Relaxed structures: Pt4Pd5Zn4

The outermost plane of Pt on both faces of a (110) film of Pt4Pd5Zn4 was replaced by Ni, Ir or Au. The film has 26 atoms in its cell. They relaxed, at the in-plane lattice that an earlier step gave it.

A (110) film of Pt4Pd5Zn4, about 14 Å thick (on the ordered crystal's own axes), relaxed in PBEsol:
26
Lattice="3.9681 0 0 -1.9841 6.8245 0 0 0 26.3463" pbc="T T F"
Pt 1.984 2.125 6.782
Zn 0 6.252 7.273
Pt 0 3.639 7.765
Pd 0 0.92 8.058
Pd 1.984 5.148 8.703
Zn 1.984 2.565 9.246
Pd 0 6.823 9.758
Zn 0 4.319 10.35
Pd 0 1.702 10.695
Pd 1.984 5.904 11.422
Pt 1.984 3.232 11.811
Zn 1.984 0.597 12.295
Pt 0 4.807 12.967
Pt 0 2.018 13.379
Zn 1.984 6.227 14.051
Pt 1.984 3.593 14.536
Pd 1.984 0.921 14.924
Pd 0 5.122 15.651
Zn 0 2.505 15.996
Pd 0 0.002 16.588
Zn 1.984 4.26 17.1
Pd 1.984 1.677 17.643
Pd 0 5.904 18.288
Pt 0 3.186 18.581
Zn 0 0.572 19.074
Pt 1.984 4.7 19.564

A (110) film of Pt4Pd5Zn4, about 14 Å thick (on the ordered crystal's own axes), relaxed in r2SCAN:
26
Lattice="3.9681 0 0 -1.9841 6.8245 0 0 0 26.3463" pbc="T T F"
Pt 1.984 2.146 6.696
Zn 0 6.258 7.215
Pt 0 3.665 7.698
Pd 0 0.922 7.974
Pd 1.984 5.157 8.681
Zn 1.984 2.576 9.18
Pd 1.984 0.012 9.716
Zn 0 4.339 10.338
Pd 0 1.73 10.641
Pd 1.984 5.932 11.419
Pt 1.984 3.248 11.786
Zn 1.984 0.613 12.273
Pt 0 4.826 12.984
Pt 0 1.998 13.362
Zn 1.984 6.212 14.073
Pt 1.984 3.577 14.56
Pd 1.984 0.893 14.927
Pd 0 5.095 15.706
Zn 0 2.485 16.009
Pd 1.984 6.812 16.63
Zn 1.984 4.249 17.166
Pd 1.984 1.668 17.665
Pd 0 5.902 18.372
Pt 0 3.16 18.649
Zn 0 0.566 19.132
Pt 1.984 4.678 19.65

A (110) film of Pt4Pd5Zn4, about 14 Å thick (on the ordered crystal's own axes), with Ni for the outermost Pt, spin-polarized, relaxed in PBEsol:
26
Lattice="3.9681 0 0 -1.9841 6.8245 0 0 0 25.7818" pbc="T T F"
Ni 1.984 2.17 6.734
Zn 0 6.176 7.004
Pt 0 3.568 7.56
Pd 0 0.915 7.662
Pd 1.984 5.16 8.404
Zn 1.984 2.593 9.024
Pd 1.984 0.023 9.44
Zn 0 4.354 10.103
Pd 0 1.71 10.375
Pd 1.984 5.922 11.139
Pt 1.984 3.247 11.536
Zn 1.984 0.601 11.996
Pt 0 4.822 12.715
Pt 0 2.003 13.067
Zn 1.984 6.223 13.785
Pt 1.984 3.578 14.246
Pd 1.984 0.902 14.643
Pd 0 5.114 15.407
Zn 0 2.47 15.679
Pd 1.984 6.802 16.342
Zn 1.984 4.232 16.758
Pd 1.984 1.665 17.378
Pd 0 5.909 18.12
Pt 0 3.256 18.222
Zn 0 0.649 18.778
Ni 1.984 4.655 19.048

A (110) film of Pt4Pd5Zn4, about 14 Å thick (on the ordered crystal's own axes), with Ni for the outermost Pt, spin-polarized, relaxed in r2SCAN (doubtful):
26
Lattice="3.9681 0 0 -1.9841 6.8245 0 0 0 25.7818" pbc="T T F"
Ni 1.984 2.13 6.598
Zn 0 6.112 6.941
Pt 0 3.541 7.512
Pd 0 0.875 7.553
Pd 1.984 5.151 8.403
Zn 1.984 2.591 8.962
Pd 1.984 0.03 9.384
Zn 0 4.377 10.108
Pd 0 1.739 10.31
Pd 1.984 5.961 11.146
Pt 1.984 3.27 11.51
Zn 1.984 0.622 11.966
Pt 0 4.843 12.741
Pt 0 1.982 13.041
Zn 1.984 6.202 13.815
Pt 1.984 3.554 14.271
Pd 1.984 0.863 14.636
Pd 0 5.085 15.472
Zn 0 2.447 15.674
Pd 1.984 6.795 16.398
Zn 1.984 4.233 16.82
Pd 1.984 1.673 17.379
Pd 0 5.949 18.229
Pt 0 3.283 18.27
Zn 0 0.712 18.84
Ni 1.984 4.695 19.184

A (110) film of Pt4Pd5Zn4, about 14 Å thick (on the ordered crystal's own axes), with Ir for the outermost Pt, spin-polarized, relaxed in PBEsol:
26
Lattice="3.9681 0 0 -1.9841 6.8245 0 0 0 25.7818" pbc="T T F"
Ir 1.984 2.171 6.62
Zn 0 6.237 6.967
Pt 0 3.642 7.367
Pd 0 0.93 7.741
Pd 1.984 5.166 8.418
Zn 1.984 2.614 9.031
Pd 1.984 0.006 9.464
Zn 0 4.326 10.051
Pd 0 1.694 10.405
Pd 1.984 5.904 11.136
Pt 1.984 3.241 11.533
Zn 1.984 0.598 12.011
Pt 0 4.812 12.693
Pt 0 2.013 13.088
Zn 1.984 6.227 13.77
Pt 1.984 3.584 14.249
Pd 1.984 0.921 14.646
Pd 0 5.131 15.377
Zn 0 2.498 15.731
Pd 1.984 6.818 16.318
Zn 1.984 4.21 16.751
Pd 1.984 1.659 17.364
Pd 0 5.895 18.041
Pt 0 3.183 18.415
Zn 0 0.587 18.815
Ir 1.984 4.653 19.162

A (110) film of Pt4Pd5Zn4, about 14 Å thick (on the ordered crystal's own axes), with Ir for the outermost Pt, spin-polarized, relaxed in r2SCAN (doubtful):
26
Lattice="3.9681 0 0 -1.9841 6.8245 0 0 0 25.7818" pbc="T T F"
Ir 1.984 2.137 6.512
Zn 0 6.208 6.902
Pt 0 3.634 7.3
Pd 0 0.92 7.656
Pd 1.984 5.156 8.396
Zn 1.984 2.622 8.964
Pd 1.984 0.019 9.41
Zn 0 4.352 10.054
Pd 0 1.727 10.344
Pd 1.984 5.939 11.132
Pt 1.984 3.261 11.509
Zn 1.984 0.614 11.986
Pt 0 4.833 12.718
Pt 0 1.991 13.063
Zn 1.984 6.21 13.795
Pt 1.984 3.564 14.273
Pd 1.984 0.886 14.65
Pd 0 5.098 15.438
Zn 0 2.472 15.728
Pd 1.984 6.805 16.371
Zn 1.984 4.202 16.818
Pd 1.984 1.669 17.386
Pd 0 5.904 18.126
Pt 0 3.191 18.481
Zn 0 0.617 18.88
Ir 1.984 4.687 19.27

A (110) film of Pt4Pd5Zn4, about 14 Å thick (on the ordered crystal's own axes), with Au for the outermost Pt, relaxed in PBEsol:
26
Lattice="3.9681 0 0 -1.9841 6.8245 0 0 0 25.7818" pbc="T T F"
Au 1.984 2.071 6.343
Zn 0 6.114 7.031
Pt 0 3.563 7.548
Pd 0 0.852 7.697
Pd 1.984 5.119 8.499
Zn 1.984 2.525 8.932
Pd 1.984 0.002 9.471
Zn 0 4.333 10.105
Pd 0 1.722 10.366
Pd 1.984 5.94 11.176
Pt 1.984 3.253 11.525
Zn 1.984 0.616 11.992
Pt 0 4.816 12.716
Pt 0 2.008 13.066
Zn 1.984 6.209 13.79
Pt 1.984 3.572 14.256
Pd 1.984 0.884 14.606
Pd 0 5.103 15.416
Zn 0 2.492 15.677
Pd 1.984 6.823 16.311
Zn 1.984 4.299 16.85
Pd 1.984 1.706 17.283
Pd 0 5.972 18.085
Pt 0 3.261 18.234
Zn 0 0.71 18.751
Au 1.984 4.754 19.439

A (110) film of Pt4Pd5Zn4, about 14 Å thick (on the ordered crystal's own axes), with Au for the outermost Pt, relaxed in r2SCAN:
26
Lattice="3.9681 0 0 -1.9841 6.8245 0 0 0 25.7818" pbc="T T F"
Au 1.984 2.083 6.231
Zn 0 6.104 6.981
Pt 0 3.57 7.489
Pd 0 0.846 7.601
Pd 1.984 5.123 8.481
Zn 1.984 2.534 8.864
Pd 1.984 0.019 9.426
Zn 0 4.356 10.097
Pd 0 1.751 10.309
Pd 1.984 5.972 11.174
Pt 1.984 3.271 11.503
Zn 1.984 0.633 11.97
Pt 0 4.834 12.735
Pt 0 1.99 13.046
Zn 1.984 6.192 13.812
Pt 1.984 3.553 14.279
Pd 1.984 0.853 14.608
Pd 0 5.074 15.473
Zn 0 2.469 15.685
Pd 1.984 6.806 16.356
Zn 1.984 4.291 16.918
Pd 1.984 1.701 17.3
Pd 0 5.979 18.181
Pt 0 3.254 18.293
Zn 0 0.72 18.8
Au 1.984 4.741 19.551
